Crystal record: Cd3Be2S3Te2 (I-4m2)

Cd3Be2S3Te2 was modelled from Cd3Zn2S3Te2 (I-4m2; itself made from CdS by substitution) by replacing Zn by Be.

VASP relaxed the cell in PBEsol, with PBE PAW potentials (Be, S, Cd, Te), a 450 eV cutoff, Gaussian smearing of 0.02 eV. That geometry also served for the hybrid HSE06 (VASP). A copy was also relaxed with the machine-learned potential PET-OMAD-S.

Computing times, on virtual CPUs of a shared Intel Xeon server
Method | k-points | One run
PBEsol (VASP) | 6×6×6 | 2.6 min on 1 CPU
r2SCAN (VASP) | 6×6×6 | 2.9 min on 4 CPUs
HSE06 (VASP) | 4×4×4 | 9.8 min on 16 CPUs
PET-OMAD-S | n/a | under 1 s on 1 CPU
One run is the wall time to compute the 10-atom cell from scratch, at fixed geometry with those k-points, plus any analysis of its bands, orbitals and charges, which differs between methods. Semilocal runs correct the energies, forces and stresses of HSE06 (VASP) for a coarse k-mesh, and a single run's time leaves them out.

Spin-orbit coupling is left out of the properties listed below, though the crystal holds Te. The formation energy's elemental references include the S8 molecule. The HSE06 k-mesh is coarse, which can put its gap about 0.1 eV off.

The crystal is tetragonal (I-4m2). Its primitive cell in POSCAR format:
Cd3Be2S3Te2
1.0
0 -4 0
-4 0 0
2 -2 -14.7083
S Be Cd Te
3 2 3 2
Direct
0.75 0.75 0.5
0.5518 0.9482 0.8963
0.9482 0.5518 0.1037
0.7854 0.2146 0.4291
0.2146 0.7854 0.5709
0 0 0
0.3963 0.6037 0.2074
0.6037 0.3963 0.7926
0.3319 0.1681 0.3363
0.1681 0.3319 0.6637

Be has 2 S at 2.26 and 2 Te at 2.42 Å.

Property | PBEsol | HSE06 | PET-OMAD-S
Band gap (eV) | 0.55 | 1.46 | n/a
Formation energy (eV/atom) | −0.497 | n/a | −0.513
Volume per atom (Å³) | 23.53 | n/a | 23.47
Bulk modulus (GPa) | 60 | n/a | 60
Harmonic-mean electron mass (m_e) | 0.135 | n/a | n/a
Shear modulus (GPa) | 23 | n/a | 23

In PBEsol the gap is nearly direct; the valence edge is mainly Te p; the conduction edge is mainly Cd s and S s.

At 0 K, PBEsol finds no imaginary vibration at the zone centre.